AgCuAl4 (I422)

AgCuAl4 was derived from RhCuAl4 (I422; itself made from Al2Cu by substitution) by replacing Rh by Ag.

How was it computed?
We optimised the atoms and lattice with plane-wave LDA in VASP, keeping the symmetry. For comparison we relaxed it with the machine-learned potential MACE-MPA-0.

Computing times, on virtual CPUs of a shared server
Method | k-points | One run
LDA (VASP) | 10×10×10 | 2.8 min on 1 CPU
SCAN (VASP) | 10×10×10 | 13 min on 2 CPUs
MACE-MPA-0 | n/a | under 1 s on 1 CPU
One run is the wall time to compute the 6-atom cell from scratch, at fixed geometry with those k-points, plus any analysis of its bands, orbitals and charges, which differs between methods.

A machine-learned potential finds that this structure, once disturbed, distorts and gains at least 5 meV per atom. The density of states is a broadened average over interpolated bands, and can be 20% or more from the value at the Fermi level itself.

What does the calculation predict?
Property | LDA | MACE-MPA-0
Formation energy (eV/atom) | −0.082 | −0.024
Volume per atom (Å³) | 15.51 | 16.44
Bulk modulus (GPa) | n/a | 93
Density of states at E_F (states/eV per atom) | 0.35 | n/a

It has no band gap in LDA.

What is known of its stability?
At 0 K, MACE-MPA-0 finds no imaginary vibration in a supercell of 48 atoms.

Where are the atoms?
data_AgCuAl4
_symmetry_space_group_name_H-M 'I422'
_symmetry_Int_Tables_number 97
_cell_length_a 6.106
_cell_length_b 6.106
_cell_length_c 4.993
_cell_angle_alpha 90
_cell_angle_beta 90
_cell_angle_gamma 90
loop_
_atom_site_label
_atom_site_fract_x
_atom_site_fract_y
_atom_site_fract_z
Al1 0.1544 0.3456 0.25
Cu1 0 0 0
Ag1 0 0 0.5